Relaxed structures: PbMgSe2

In PbMgSe2, every Pb atom was replaced by Cd, Sn or Hg. Each began in the structure of PbMgSe2, and the atoms and the lattice relaxed within its symmetry.

PbMgSe2 (Pmmn), relaxed in vdW-DF2 (SIESTA):
{"group": "Pmmn", "origin": 2, "cell": {"a": 4.534, "b": 4.662, "c": 12.455}, "sites": [["Mg", "2a", 0.25, 0.25, 0.4946], ["Pb", "2a", 0.25, 0.25, 0.8823], ["Se", "2a", 0.25, 0.25, 0.118], ["Se", "2b", 0.25, 0.75, 0.3932]]}

CdMgSe2 (Pmmn), unstable to distortion according to a learned potential, relaxed in r2SCAN+rVV10 (VASP):
{"group": "Pmmn", "origin": 2, "cell": {"a": 4.081, "b": 4.157, "c": 12.586}, "sites": [["Cd", "2a", 0.25, 0.25, 0.907], ["Mg", "2a", 0.25, 0.25, 0.4968], ["Se", "2a", 0.25, 0.25, 0.1207], ["Se", "2b", 0.25, 0.75, 0.3815]]}

CdMgSe2 (Pmmn), unstable to distortion according to a learned potential, relaxed in rev-vdW-DF2 (VASP):
{"group": "Pmmn", "origin": 2, "cell": {"a": 4.109, "b": 4.183, "c": 12.557}, "sites": [["Cd", "2a", 0.25, 0.25, 0.9066], ["Mg", "2a", 0.25, 0.25, 0.497], ["Se", "2a", 0.25, 0.25, 0.1217], ["Se", "2b", 0.25, 0.75, 0.3796]]}

CdMgSe2 (Pmmn), unstable to distortion according to a learned potential, relaxed in vdW-DF2 (SIESTA):
{"group": "Pmmn", "origin": 2, "cell": {"a": 4.303, "b": 4.369, "c": 13.028}, "sites": [["Cd", "2a", 0.25, 0.25, 0.9053], ["Mg", "2a", 0.25, 0.25, 0.4973], ["Se", "2a", 0.25, 0.25, 0.1204], ["Se", "2b", 0.25, 0.75, 0.3867]]}

SnMgSe2 (Pmmn), relaxed in r2SCAN+rVV10 (VASP):
{"group": "Pmmn", "origin": 2, "cell": {"a": 4.324, "b": 4.373, "c": 11.932}, "sites": [["Mg", "2a", 0.25, 0.25, 0.4975], ["Se", "2a", 0.25, 0.25, 0.1084], ["Se", "2b", 0.25, 0.75, 0.3849], ["Sn", "2a", 0.25, 0.25, 0.884]]}

SnMgSe2 (Pmmn), relaxed in rev-vdW-DF2 (VASP):
{"group": "Pmmn", "origin": 2, "cell": {"a": 4.327, "b": 4.404, "c": 11.876}, "sites": [["Mg", "2a", 0.25, 0.25, 0.4964], ["Se", "2a", 0.25, 0.25, 0.1122], ["Se", "2b", 0.25, 0.75, 0.3822], ["Sn", "2a", 0.25, 0.25, 0.8837]]}

SnMgSe2 (Pmmn), relaxed in vdW-DF2 (SIESTA):
{"group": "Pmmn", "origin": 2, "cell": {"a": 4.524, "b": 4.609, "c": 12.434}, "sites": [["Mg", "2a", 0.25, 0.25, 0.496], ["Se", "2a", 0.25, 0.25, 0.1112], ["Se", "2b", 0.25, 0.75, 0.3915], ["Sn", "2a", 0.25, 0.25, 0.8839]]}

HgMgSe2 (Pmmn), unstable to distortion according to a learned potential, relaxed in r2SCAN+rVV10 (VASP):
{"group": "Pmmn", "origin": 2, "cell": {"a": 4.122, "b": 4.205, "c": 12.472}, "sites": [["Hg", "2a", 0.25, 0.25, 0.9047], ["Mg", "2a", 0.25, 0.25, 0.4967], ["Se", "2a", 0.25, 0.25, 0.1219], ["Se", "2b", 0.25, 0.75, 0.3821]]}

HgMgSe2 (Pmmn), unstable to distortion according to a learned potential, relaxed in rev-vdW-DF2 (VASP):
{"group": "Pmmn", "origin": 2, "cell": {"a": 4.136, "b": 4.212, "c": 12.49}, "sites": [["Hg", "2a", 0.25, 0.25, 0.902], ["Mg", "2a", 0.25, 0.25, 0.4971], ["Se", "2a", 0.25, 0.25, 0.1229], ["Se", "2b", 0.25, 0.75, 0.38]]}

HgMgSe2 (Pmmn), unstable to distortion according to a learned potential, relaxed in vdW-DF2 (SIESTA):
{"group": "Pmmn", "origin": 2, "cell": {"a": 4.329, "b": 4.409, "c": 12.878}, "sites": [["Hg", "2a", 0.25, 0.25, 0.8974], ["Mg", "2a", 0.25, 0.25, 0.4969], ["Se", "2a", 0.25, 0.25, 0.1224], ["Se", "2b", 0.25, 0.75, 0.3867]]}

CdMgSe2 (Pmmn), held on the lattice of PbMgSe2, relaxed in r2SCAN+rVV10 (VASP):
{"group": "Pmmn", "origin": 2, "cell": {"a": 4.331, "b": 4.495, "c": 11.846}, "sites": [["Cd", "2a", 0.25, 0.25, 0.9035], ["Mg", "2a", 0.25, 0.25, 0.4926], ["Se", "2a", 0.25, 0.25, 0.1243], ["Se", "2b", 0.25, 0.75, 0.3876]]}

CdMgSe2 (Pmmn), held on the lattice of PbMgSe2, relaxed in rev-vdW-DF2 (VASP):
{"group": "Pmmn", "origin": 2, "cell": {"a": 4.34, "b": 4.511, "c": 11.836}, "sites": [["Cd", "2a", 0.25, 0.25, 0.9023], ["Mg", "2a", 0.25, 0.25, 0.4928], ["Se", "2a", 0.25, 0.25, 0.1252], ["Se", "2b", 0.25, 0.75, 0.385]]}

CdMgSe2 (Pmmn), held on the lattice of PbMgSe2, relaxed in vdW-DF2 (SIESTA):
{"group": "Pmmn", "origin": 2, "cell": {"a": 4.534, "b": 4.66, "c": 12.46}, "sites": [["Cd", "2a", 0.25, 0.25, 0.9028], ["Mg", "2a", 0.25, 0.25, 0.4952], ["Se", "2a", 0.25, 0.25, 0.1233], ["Se", "2b", 0.25, 0.75, 0.3929]]}
